Pd3Pt3GeSi2 (P-6)

This crystal was built from Pd3Ni3GeSi2 (P-6; itself made from PdNiSi by substitution) by replacing Ni by Pt.

Structure relaxed by PBEsol in the program VASP. Relaxed separately: the machine-learned potential MACE-MPA-0.

Computing times, on virtual CPUs of a shared server
Method | k-points | One run
PBEsol (VASP) | 6×6×9 | 92 s on 2 CPUs
r2SCAN+rVV10 (VASP) | 6×6×9 | 5.5 min on 4 CPUs
MACE-MPA-0 | n/a | under 1 s on 1 CPU
One run is the wall time to compute the 9-atom cell from scratch, at fixed geometry with those k-points, plus any analysis of its bands, orbitals and charges, which differs between methods.

The density of states is a broadened average over interpolated bands, and can be 20% or more from the value at the Fermi level itself.

Formation energy (eV/atom): PBEsol gives −0.699, MACE-MPA-0 gives −0.644
Volume per atom (Å³): PBEsol gives 14.45, MACE-MPA-0 gives 15.05
Bulk modulus (GPa): MACE-MPA-0 gives 184
Density of states at E_F (states/eV per atom): PBEsol gives 0.19

It has no band gap in PBEsol, and the states at the Fermi level are mainly Pd d and Pt d.

At 0 K, MACE-MPA-0 finds no imaginary vibration in a supercell of 72 atoms.

The crystal is hexagonal (P-6). Its primitive cell in POSCAR format:
Pd3Pt3GeSi2
1.0
-6.4861 0 0
3.2431 -5.6172 0
0 0 3.5703
Si Pt Ge Pd
2 3 1 3
Direct
0.3333 0.6667 0
0.6667 0.3333 0.5
0.4054 0.0694 0
0.9306 0.336 0
0.664 0.5946 0
0 0 0
0.0691 0.7198 0.5
0.2802 0.3493 0.5
0.6507 0.9309 0.5